Relaxed structures: Ta3Sn

In Ta3Sn, one Ta atom in 24 was replaced by Na, Pb or Bi. All runs used one cell of 32 atoms, in which the atoms and the lattice relaxed.

Na substituting for Ta in Ta3Sn (Pm-3n), 1 in 24, relaxed in r2SCAN:
{"group": "I-4m2", "cell": {"a": 10.608, "c": 10.604}, "sites": [["Na", "2d", 0, 0.5, 0.75], ["Sn", "8i", 0, 0.2499, 0.8741], ["Sn", "8i", 0, 0.25, 0.3726], ["Ta", "2a", 0, 0, 0], ["Ta", "2b", 0, 0, 0.5], ["Ta", "2c", 0, 0.5, 0.25], ["Ta", "4e", 0, 0, 0.2487], ["Ta", "4f", 0, 0.5, 0.0074], ["Ta", "16j", 0.1253, 0.2498, 0.1252], ["Ta", "16j", 0.1263, 0.2445, 0.6186]]}

Na substituting for Ta in Ta3Sn (Pm-3n), 1 in 24, relaxed in PBEsol:
{"group": "I-4m2", "cell": {"a": 10.536, "c": 10.548}, "sites": [["Na", "2d", 0, 0.5, 0.75], ["Sn", "8i", 0, 0.2499, 0.3726], ["Sn", "8i", 0, 0.2501, 0.8743], ["Ta", "2a", 0, 0, 0], ["Ta", "2b", 0, 0, 0.5], ["Ta", "2c", 0, 0.5, 0.25], ["Ta", "4e", 0, 0, 0.2483], ["Ta", "4f", 0, 0.5, 0.0076], ["Ta", "16j", 0.1254, 0.2495, 0.1252], ["Ta", "16j", 0.126, 0.2449, 0.6189]]}

Pb substituting for Ta in Ta3Sn (Pm-3n), 1 in 24, relaxed in r2SCAN:
{"group": "I-4m2", "cell": {"a": 10.648, "c": 10.604}, "sites": [["Pb", "2d", 0, 0.5, 0.75], ["Sn", "8i", 0, 0.2396, 0.878], ["Sn", "8i", 0, 0.2491, 0.3732], ["Ta", "2a", 0, 0, 0], ["Ta", "2b", 0, 0, 0.5], ["Ta", "2c", 0, 0.5, 0.25], ["Ta", "4e", 0, 0, 0.2508], ["Ta", "4f", 0, 0.5, 0.0085], ["Ta", "16j", 0.1253, 0.2517, 0.124], ["Ta", "16j", 0.1264, 0.2457, 0.6212]]}

Pb substituting for Ta in Ta3Sn (Pm-3n), 1 in 24, relaxed in PBEsol:
{"group": "I-4m2", "cell": {"a": 10.578, "c": 10.545}, "sites": [["Pb", "2d", 0, 0.5, 0.75], ["Sn", "8i", 0, 0.24, 0.8781], ["Sn", "8i", 0, 0.2491, 0.3734], ["Ta", "2a", 0, 0, 0], ["Ta", "2b", 0, 0, 0.5], ["Ta", "2c", 0, 0.5, 0.25], ["Ta", "4e", 0, 0, 0.2508], ["Ta", "4f", 0, 0.5, 0.0085], ["Ta", "16j", 0.1252, 0.2515, 0.124], ["Ta", "16j", 0.1263, 0.2461, 0.6216]]}

Bi substituting for Ta in Ta3Sn (Pm-3n), 1 in 24, relaxed in r2SCAN:
{"group": "I-4m2", "cell": {"a": 10.662, "c": 10.596}, "sites": [["Bi", "2d", 0, 0.5, 0.75], ["Sn", "8i", 0, 0.2383, 0.8781], ["Sn", "8i", 0, 0.2493, 0.373], ["Ta", "2a", 0, 0, 0], ["Ta", "2b", 0, 0, 0.5], ["Ta", "2c", 0, 0.5, 0.25], ["Ta", "4e", 0, 0, 0.2512], ["Ta", "4f", 0, 0.5, 0.0081], ["Ta", "16j", 0.1252, 0.252, 0.1238], ["Ta", "16j", 0.1266, 0.2454, 0.6215]]}

Bi substituting for Ta in Ta3Sn (Pm-3n), 1 in 24, relaxed in PBEsol:
{"group": "I-4m2", "cell": {"a": 10.593, "c": 10.537}, "sites": [["Bi", "2d", 0, 0.5, 0.75], ["Sn", "8i", 0, 0.2387, 0.8781], ["Sn", "8i", 0, 0.2492, 0.3732], ["Ta", "2a", 0, 0, 0], ["Ta", "2b", 0, 0, 0.5], ["Ta", "2c", 0, 0.5, 0.25], ["Ta", "4e", 0, 0, 0.2512], ["Ta", "4f", 0, 0.5, 0.0083], ["Ta", "16j", 0.1251, 0.2518, 0.1237], ["Ta", "16j", 0.1266, 0.2457, 0.6219]]}
